Relaxed structures: TaNb2CN2

Films of TaNb2CN2 with (001) faces were cut to different thicknesses. Each has the bulk's composition, and bare surfaces. Indices refer to the conventional cell of the ordered crystal (Immm). The in-plane lattice was held at the bulk's, and all atoms relaxed.

The (001) surface of TaNb2CN2 (Immm), 4.7 Å film, relaxed in PBE (Quantum ESPRESSO):
6
Lattice="4.4381 0 0 0 3.1376 0 0 0 16.1292" pbc="T T F"
N 0 0 6.548
Nb 2.219 0 6.657
Ta 0 1.569 8.065
C 2.219 1.569 8.065
Nb 2.219 0 9.472
N 0 0 9.581

The (001) surface of TaNb2CN2 (Immm), 9.5 Å film, relaxed in PBE (Quantum ESPRESSO):
12
Lattice="4.4381 0 0 0 3.1376 0 0 0 20.8577" pbc="T T F"
N 0 0 6.57
Nb 2.219 0 6.696
Ta 0 1.569 7.987
C 2.219 1.569 8.04
Nb 2.219 0 9.593
N 0 0 9.653
N 2.219 1.569 11.204
Nb 0 1.569 11.264
C 0 0 12.818
Ta 2.219 0 12.871
Nb 0 1.569 14.162
N 2.219 1.569 14.288

The (001) surface of TaNb2CN2 (Immm), 14.2 Å film, relaxed in PBE (Quantum ESPRESSO):
18
Lattice="4.4381 0 0 0 3.1376 0 0 0 25.5861" pbc="T T F"
N 0 0 6.549
Nb 2.219 0 6.688
Ta 0 1.569 7.961
C 2.219 1.569 8.051
N 0 0 9.608
Nb 2.219 0 9.619
N 2.219 1.569 11.218
Nb 0 1.569 11.292
C 0 0 12.793
Ta 2.219 0 12.793
Nb 0 1.569 14.294
N 2.219 1.569 14.369
N 0 0 15.978
Nb 2.219 0 15.967
C 2.219 1.569 17.535
Ta 0 1.569 17.625
Nb 2.219 0 18.898
N 0 0 19.038

The (001) surface of TaNb2CN2 (Immm), 18.9 Å film, relaxed in PBE (Quantum ESPRESSO):
24
Lattice="4.4381 0 0 0 3.1376 0 0 0 30.3146" pbc="T T F"
N 0 0 6.556
Nb 2.219 0 6.693
Ta 0 1.569 7.979
C 2.219 1.569 8.049
N 0 0 9.62
Nb 2.219 0 9.61
N 2.219 1.569 11.202
Nb 0 1.569 11.3
C 0 0 12.809
Ta 2.219 0 12.791
Nb 0 1.569 14.301
N 2.219 1.569 14.34
N 0 0 15.974
Nb 2.219 0 16.014
Ta 0 1.569 17.524
C 2.219 1.569 17.505
Nb 2.219 0 19.014
N 0 0 19.112
Nb 0 1.569 20.704
N 2.219 1.569 20.694
C 0 0 22.265
Ta 2.219 0 22.336
Nb 0 1.569 23.622
N 2.219 1.569 23.758
